Relaxed structures: VIrO5

One point defect at a time was put into VIrO5: O vacancy (site 2 of 3); V vacancy; Ir vacancy. The perfect cell has 28 atoms. Its lattice was held, and the atoms relaxed.

VIrO5 (C2/c), relaxed in r2SCAN:
{"group": "C2/c", "cell": {"a": 7.634, "b": 7.623, "c": 7.208, "beta": 119.19}, "sites": [["Ir", "4a", 0, 0, 0], ["O", "4e", 0, 0.0457, 0.25], ["O", "8f", 0.0156, 0.2512, 0.9471], ["O", "8f", 0.2069, 0.4811, 0.3446], ["V", "4e", 0, 0.3845, 0.75]]}

VIrO5 (C2/c), relaxed in PBEsol:
{"group": "C2/c", "cell": {"a": 7.608, "b": 7.788, "c": 7.213, "beta": 119.05}, "sites": [["Ir", "4a", 0, 0, 0], ["O", "4e", 0, 0.0444, 0.25], ["O", "8f", 0.0086, 0.2449, 0.9431], ["O", "8f", 0.2071, 0.4913, 0.3478], ["V", "4e", 0, 0.3762, 0.75]]}

VIrO5 (C2/c), relaxed in r2SCAN+D3(BJ):
{"group": "C2/c", "cell": {"a": 7.635, "b": 7.408, "c": 7.204, "beta": 119.26}, "sites": [["Ir", "4a", 0, 0, 0], ["O", "4e", 0, 0.0474, 0.25], ["O", "8f", 0.0212, 0.2576, 0.9499], ["O", "8f", 0.2082, 0.4694, 0.3433], ["V", "4e", 0, 0.3941, 0.75]]}

A neutral O vacancy (site 2 of 3) in VIrO5 (C2/c), 28-atom cell, relaxed in r2SCAN:
27
Lattice="0.3125 -3.8117 6.2921 0.3125 3.8117 6.2921 -7.6343 0 0.0131" pbc="T T T"
O -6.04 -0.007 1.192
O -1.007 -0.388 1.488
O -3.625 -0.283 2.395
Ir -1.751 -0.013 3.122
O -1.8 -1.9 3.591
O -5.644 1.786 3.56
O -0.025 -0.015 3.96
O -2.602 0.376 4.709
V -6.352 0.869 4.7
V -2.529 -2.87 4.772
O -5.178 -0.272 5.331
O -6.973 1.93 5.92
O -3.035 -1.892 6.089
Ir -3.478 -0.003 6.276
O -0.009 -1.882 6.617
O -4.001 1.91 6.565
O -1.805 0.234 7.275
V -0.587 -0.859 7.843
O -4.386 -0.204 7.888
V -4.551 2.686 7.944
O -6.964 0.159 8.483
O -1.286 -1.9 8.999
Ir -5.258 0.266 9.405
O -3.568 0.189 10.356
O -6.11 0.473 11.002
O -1.051 -0.239 11.529
Ir 0.609 -0.016 12.547

A neutral O vacancy (site 2 of 3) in VIrO5 (C2/c), 28-atom cell, relaxed in PBEsol:
27
Lattice="0.3123 -3.8938 6.3053 0.3123 3.8938 6.3053 -7.6083 0 0.0121" pbc="T T T"
O -6.029 -0.085 1.196
O -1.023 -0.393 1.478
O -3.615 -0.359 2.437
Ir -1.758 -0.005 3.123
O -1.725 -1.874 3.63
O -5.566 1.876 3.594
O -0.024 0.097 3.929
O -2.604 0.397 4.717
V -6.329 0.952 4.703
V -2.502 -2.863 4.764
O -5.183 -0.204 5.361
O -6.975 2.014 5.908
O -3.053 -1.884 6.059
Ir -3.471 -0.007 6.286
O -3.975 1.883 6.639
O 0.018 -1.985 6.656
O -1.785 0.16 7.264
V -0.592 -0.95 7.859
O -4.372 -0.232 7.896
V -4.543 2.692 7.99
O -6.945 0.038 8.546
O -1.353 -1.99 8.977
Ir -5.236 0.245 9.421
O -3.535 0.3 10.319
O -6.071 0.455 11.034
O -1.045 -0.168 11.549
Ir 0.611 -0.019 12.575

A neutral O vacancy (site 2 of 3) in VIrO5 (C2/c), 28-atom cell, relaxed in r2SCAN+D3(BJ):
27
Lattice="0.3099 -3.7042 6.2839 0.3099 3.7042 6.2839 -7.6348 0 0.0162" pbc="T T T"
O -6.043 0.069 1.197
O -1.002 -0.392 1.488
O -3.622 -0.234 2.374
Ir -1.754 -0.019 3.117
O -5.668 1.701 3.549
O -1.84 -1.905 3.569
O -0.035 -0.086 3.968
O -2.607 0.37 4.7
V -6.351 0.782 4.703
O -5.159 -0.35 5.315
O -6.945 1.832 5.943
O -2.999 -1.879 6.116
Ir -3.479 0.004 6.269
O -4.03 1.911 6.505
O -0.027 -1.771 6.594
O -1.823 0.322 7.269
V -0.589 -0.756 7.831
O -4.385 -0.189 7.882
V -4.562 2.64 7.921
O -6.959 0.26 8.461
O -1.26 -1.801 8.998
Ir -5.262 0.276 9.402
O -3.592 0.104 10.377
O -6.122 0.483 10.993
V -2.228 0.847 11.068
O -1.042 -0.317 11.515
Ir 0.606 -0.012 12.533

A neutral V vacancy in VIrO5 (C2/c), 28-atom cell, spin-polarized, relaxed in r2SCAN:
27
Lattice="0.3125 -3.8117 6.2921 0.3125 3.8117 6.2921 -7.6343 0 0.0131" pbc="T T T"
O -5.978 0.181 0.909
O -0.876 -0.283 1.575
O -3.408 0.181 2.254
Ir -1.888 0.071 3.136
O -2.082 -1.845 3.453
O -5.924 1.944 3.594
O -0.131 -0.038 4.137
O -2.649 0.563 4.778
V -6.485 0.885 4.779
O -5.217 -0.146 5.38
O -3.15 -1.868 5.86
O -6.992 1.966 6.002
Ir -7.186 -3.741 6.318
Ir -3.583 -0.047 6.417
O 0.037 -1.827 6.615
O -1.863 0.121 7.296
O -4.103 1.63 7.267
O -4.381 -0.903 7.873
V -0.564 -0.853 7.867
O -6.898 0.121 8.451
O -4.658 1.63 8.48
O -1.165 -1.827 9.118
Ir -5.179 -0.047 9.33
O -3.545 -0.146 10.367
O -6.113 0.563 10.969
V -2.276 0.885 10.967
O -0.996 -0.038 11.596

A neutral V vacancy in VIrO5 (C2/c), 28-atom cell, spin-polarized, relaxed in PBEsol:
27
Lattice="0.3123 -3.8938 6.3053 0.3123 3.8938 6.3053 -7.6083 0 0.0121" pbc="T T T"
O -5.948 0.126 0.904
O -0.873 -0.286 1.578
O -3.407 0.126 2.263
Ir -1.884 0.071 3.143
O -2.022 -1.838 3.476
O -5.846 2.025 3.658
O -0.134 0.048 4.121
O -2.651 0.563 4.782
V -6.467 0.962 4.805
O -5.229 -0.08 5.436
O -3.196 -1.869 5.815
O -7.02 2.056 5.997
Ir -7.158 -3.822 6.33
Ir -3.573 -0.059 6.426
O 0.089 -1.914 6.656
O -1.84 0.038 7.273
O -4.057 1.61 7.293
O -4.365 -0.918 7.889
V -0.561 -0.937 7.883
O -6.889 0.038 8.505
O -4.673 1.61 8.485
O -1.211 -1.914 9.11
Ir -5.157 -0.059 9.352
O -3.501 -0.08 10.342
O -6.079 0.563 10.996
V -2.262 0.962 10.973
O -0.988 0.048 11.645

A neutral V vacancy in VIrO5 (C2/c), 28-atom cell, spin-polarized, relaxed in r2SCAN+D3(BJ):
27
Lattice="0.3099 -3.7042 6.2839 0.3099 3.7042 6.2839 -7.6348 0 0.0162" pbc="T T T"
O -5.982 0.218 0.931
O -0.877 -0.299 1.573
O -3.406 0.218 2.231
Ir -1.898 0.069 3.126
O -2.128 -1.84 3.437
O -5.979 1.858 3.558
O -0.152 -0.111 4.135
O -2.655 0.569 4.765
V -6.489 0.795 4.761
O -5.197 -0.216 5.343
O -3.099 -1.846 5.888
O -6.95 1.864 6.01
Ir -7.181 -3.636 6.32
Ir -3.585 -0.033 6.406
O 0.013 -1.728 6.598
O -4.135 1.639 7.246
O -1.879 0.207 7.294
O -4.384 -0.883 7.865
V -0.567 -0.754 7.857
O -6.89 0.207 8.436
O -4.634 1.639 8.484
O -1.147 -1.728 9.116
Ir -5.184 -0.033 9.324
O -3.572 -0.216 10.387
O -6.113 0.569 10.965
V -2.28 0.795 10.969
O -0.981 -0.111 11.579

A neutral Ir vacancy in VIrO5 (C2/c), 28-atom cell, spin-polarized, relaxed in r2SCAN:
{"group": "P-1", "cell": {"a": 7.363, "b": 7.363, "c": 7.634, "alpha": 87.65, "beta": 87.65, "gamma": 62.35}, "sites": [["Ir", "1h", 0.5, 0.5, 0.5], ["Ir", "2i", 0.2427, 0.2412, 0.7498], ["O", "2i", 0.0195, 0.5404, 0.1965], ["O", "2i", 0.096, 0.0859, 0.2149], ["O", "2i", 0.1424, 0.2175, 0.528], ["O", "2i", 0.1935, 0.0544, 0.8447], ["O", "2i", 0.2665, 0.6746, 0.0291], ["O", "2i", 0.2745, 0.7705, 0.4587], ["O", "2i", 0.3268, 0.4219, 0.6385], ["O", "2i", 0.3433, 0.283, 0.9648], ["O", "2i", 0.4335, 0.3989, 0.3015], ["O", "2i", 0.4856, 0.9754, 0.3113], ["V", "2i", 0.243, 0.0116, 0.3779], ["V", "2i", 0.27, 0.4763, 0.1193]]}

A neutral Ir vacancy in VIrO5 (C2/c), 28-atom cell, spin-polarized, relaxed in PBEsol (doubtful):
{"group": "P-1", "cell": {"a": 7.417, "b": 7.417, "c": 7.608, "alpha": 87.66, "beta": 87.66, "gamma": 63.33}, "sites": [["Ir", "1h", 0.5, 0.5, 0.5], ["Ir", "2i", 0.2435, 0.2413, 0.7497], ["O", "2i", 0.0147, 0.549, 0.1987], ["O", "2i", 0.1064, 0.0649, 0.219], ["O", "2i", 0.1498, 0.213, 0.5251], ["O", "2i", 0.1935, 0.0526, 0.8416], ["O", "2i", 0.2668, 0.6723, 0.021], ["O", "2i", 0.2841, 0.7677, 0.4721], ["O", "2i", 0.3311, 0.2857, 0.9697], ["O", "2i", 0.3312, 0.4205, 0.6415], ["O", "2i", 0.4159, 0.4126, 0.3036], ["O", "2i", 0.4894, 0.9692, 0.3101], ["V", "2i", 0.2515, 0.0039, 0.3827], ["V", "2i", 0.263, 0.4811, 0.1184]]}

A neutral Ir vacancy in VIrO5 (C2/c), 28-atom cell, spin-polarized, relaxed in r2SCAN+D3(BJ):
{"group": "P-1", "cell": {"a": 7.301, "b": 7.301, "c": 7.635, "alpha": 87.67, "beta": 87.67, "gamma": 60.98}, "sites": [["Ir", "1h", 0.5, 0.5, 0.5], ["Ir", "2i", 0.2423, 0.2414, 0.7488], ["O", "2i", 0.0244, 0.5343, 0.1916], ["O", "2i", 0.0864, 0.0998, 0.2109], ["O", "2i", 0.1316, 0.2282, 0.5284], ["O", "2i", 0.1954, 0.0512, 0.8416], ["O", "2i", 0.2661, 0.7753, 0.4538], ["O", "2i", 0.2698, 0.6731, 0.0286], ["O", "2i", 0.3241, 0.4244, 0.6378], ["O", "2i", 0.3539, 0.2733, 0.9618], ["O", "2i", 0.4416, 0.3918, 0.3017], ["O", "2i", 0.4811, 0.9814, 0.3165], ["V", "2i", 0.2329, 0.0208, 0.3762], ["V", "2i", 0.279, 0.4695, 0.1169]]}
